Computed properties of RbLiCuP (P21/m)

This crystal was built from CsNaCuP (P21/m) by replacing Cs by Rb, then replacing Na by Li.

VASP relaxed the cell in HSE06, with PBE PAW potentials (Li_sv, P, Cu, Rb_sv), a 520 eV cutoff, Gaussian smearing of 0.02 eV, 25% exact exchange screened at 0.2 1/Å, and energies, forces and stresses corrected to twice the k-points along each axis by r2SCAN's change. A copy was also relaxed with r2SCAN (VASP) and the machine-learned potential PET-OMat-S.

Computing times, on virtual CPUs of a shared AMD EPYC server
Method | k-points | One run
HSE06 (VASP) | 3×3×3 | 5.3 min on 12 CPUs
r2SCAN (VASP) | 4×5×5 | 7.4 min on 2 CPUs
mBJ (VASP) | 4×5×5 | 21 min on 1 CPU
TASK (VASP) | 4×5×5 | 13 min on 1 CPU
PBE0 (VASP) | 3×3×3 | 2.6 min on 12 CPUs
PET-OMat-S | n/a | under 1 s on 1 CPU
One run is the wall time to compute the 8-atom cell from scratch, at fixed geometry with those k-points, plus any analysis of its bands, orbitals and charges, which differs between methods. Semilocal runs correct the energies, forces and stresses of HSE06 (VASP) for a coarse k-mesh, and a single run's time leaves them out.

The formation energy's elemental references include orthorhombic P. The HSE06 k-mesh is coarse, which can put its gap about 0.05 eV off.

Property | Method and value
Band gap (eV) | HSE06 gives 1.30, r2SCAN gives 0.63
Formation energy (eV/atom) | HSE06 gives −0.471, r2SCAN gives −0.505, PET-OMat-S gives −0.415
Volume per atom (Å³) | HSE06 gives 24.31, r2SCAN gives 23.98, PET-OMat-S gives 24.33
Bulk modulus (GPa) | PET-OMat-S gives 26
Harmonic-mean electron mass (m_e) | HSE06 gives 0.363, r2SCAN gives 0.326
Harmonic-mean hole mass (m_e) | HSE06 gives 0.39, r2SCAN gives 0.30

In HSE06 the gap is indirect. PBE0 typically makes a semiconductor's gap 0.5 eV too wide. The hybrid PBE0 in the program VASP disagrees on the band gap, giving 2.01 eV.

At 0 K, PET-OMat-S finds no imaginary vibration in a supercell of 64 atoms.

The crystal is monoclinic (P21/m). Its primitive cell in fractional coordinates:
a, b, c = 6.428, 4.908, 6.183 Å; α, β, γ = 90°, 94.49°, 90°
Li 0.9399 0.75 0.5965
Li 0.0601 0.25 0.4035
P 0.1543 0.75 0.2708
P 0.8457 0.25 0.7292
Cu 0 0.5 0
Cu 0 0 0
Rb 0.4477 0.75 0.7649
Rb 0.5523 0.25 0.2351